Relaxed structures: LiCl

One point defect at a time was put into LiCl: Li vacancy; Cl vacancy. The perfect cell has 54 atoms. Its lattice was held, and the atoms relaxed.

LiCl (F-43m), relaxed in r2SCAN:
{"group": "F-43m", "cell": {"a": 5.467}, "sites": [["Cl", "4d", 0.25, 0.25, 0.75], ["Li", "4a", 0, 0, 0]]}

LiCl (F-43m), relaxed in r2SCAN+D3(BJ):
{"group": "F-43m", "cell": {"a": 5.419}, "sites": [["Cl", "4d", 0.25, 0.25, 0.75], ["Li", "4a", 0, 0, 0]]}

A neutral Li vacancy in LiCl (F-43m), 54-atom cell, spin-polarized, relaxed in r2SCAN:
{"group": "F-43m", "cell": {"a": 16.401}, "sites": [["Cl", "4a", 0, 0, 0], ["Cl", "16e", 0.1624, 0.1624, 0.3376], ["Cl", "16e", 0.1667, 0.1667, 0.6667], ["Cl", "24f", 0, 0, 0.3332], ["Cl", "48h", 0.0006, 0.1665, 0.8335], ["Li", "16e", 0.0832, 0.0832, 0.9168], ["Li", "16e", 0.0835, 0.0835, 0.5835], ["Li", "24g", 0.0833, 0.25, 0.75], ["Li", "48h", 0.0836, 0.0836, 0.2484]]}

A neutral Li vacancy in LiCl (F-43m), 54-atom cell, spin-polarized, relaxed in PBEsol:
{"group": "F-43m", "cell": {"a": 16.325}, "sites": [["Cl", "4d", 0.25, 0.25, 0.75], ["Cl", "16e", 0.0833, 0.0833, 0.4167], ["Cl", "16e", 0.0877, 0.0877, 0.0877], ["Cl", "24g", 0.0834, 0.25, 0.25], ["Cl", "48h", 0.0835, 0.0835, 0.7493], ["Li", "16e", 0.1664, 0.1664, 0.3336], ["Li", "16e", 0.1668, 0.1668, 0.6668], ["Li", "24f", 0, 0, 0.3334], ["Li", "48h", 0.0015, 0.1664, 0.8336]]}

A neutral Li vacancy in LiCl (F-43m), 54-atom cell, spin-polarized, relaxed in r2SCAN+D3(BJ):
{"group": "F-43m", "cell": {"a": 16.257}, "sites": [["Cl", "4a", 0, 0, 0], ["Cl", "16e", 0.1647, 0.1647, 0.3353], ["Cl", "16e", 0.1667, 0.1667, 0.6667], ["Cl", "24f", 0, 0, 0.3331], ["Cl", "48h", 0.0007, 0.1665, 0.8335], ["Li", "16e", 0.0832, 0.0832, 0.9168], ["Li", "16e", 0.0835, 0.0835, 0.5835], ["Li", "24g", 0.0834, 0.25, 0.75], ["Li", "48h", 0.084, 0.084, 0.2486]]}

A neutral Cl vacancy in LiCl (F-43m), 54-atom cell, spin-polarized, relaxed in r2SCAN:
{"group": "F-43m", "cell": {"a": 16.401}, "sites": [["Cl", "16e", 0.1666, 0.1666, 0.6666], ["Cl", "16e", 0.1666, 0.1666, 0.3334], ["Cl", "24f", 0, 0, 0.3333], ["Cl", "48h", 0.0004, 0.1658, 0.8342], ["Li", "4c", 0.25, 0.25, 0.25], ["Li", "16e", 0.0801, 0.0801, 0.9199], ["Li", "16e", 0.0833, 0.0833, 0.5833], ["Li", "24g", 0.0833, 0.25, 0.75], ["Li", "48h", 0.0832, 0.0832, 0.2497]]}

A neutral Cl vacancy in LiCl (F-43m), 54-atom cell, spin-polarized, relaxed in PBEsol:
{"group": "F-43m", "cell": {"a": 16.325}, "sites": [["Cl", "16e", 0.0834, 0.0834, 0.4166], ["Cl", "16e", 0.0834, 0.0834, 0.0834], ["Cl", "24g", 0.0834, 0.25, 0.25], ["Cl", "48h", 0.0842, 0.0842, 0.7496], ["Li", "4a", 0, 0, 0], ["Li", "16e", 0.1667, 0.1667, 0.3333], ["Li", "16e", 0.1694, 0.1694, 0.6694], ["Li", "24f", 0, 0, 0.3333], ["Li", "48h", 0.0003, 0.1668, 0.8332]]}

A neutral Cl vacancy in LiCl (F-43m), 54-atom cell, spin-polarized, relaxed in r2SCAN+D3(BJ):
{"group": "F-43m", "cell": {"a": 16.257}, "sites": [["Cl", "16e", 0.0834, 0.0834, 0.0834], ["Cl", "16e", 0.0834, 0.0834, 0.4166], ["Cl", "24g", 0.0834, 0.25, 0.25], ["Cl", "48h", 0.0844, 0.0844, 0.7495], ["Li", "4a", 0, 0, 0], ["Li", "16e", 0.1667, 0.1667, 0.3333], ["Li", "16e", 0.171, 0.171, 0.671], ["Li", "24f", 0, 0, 0.3332], ["Li", "48h", 0.0003, 0.1668, 0.8332]]}
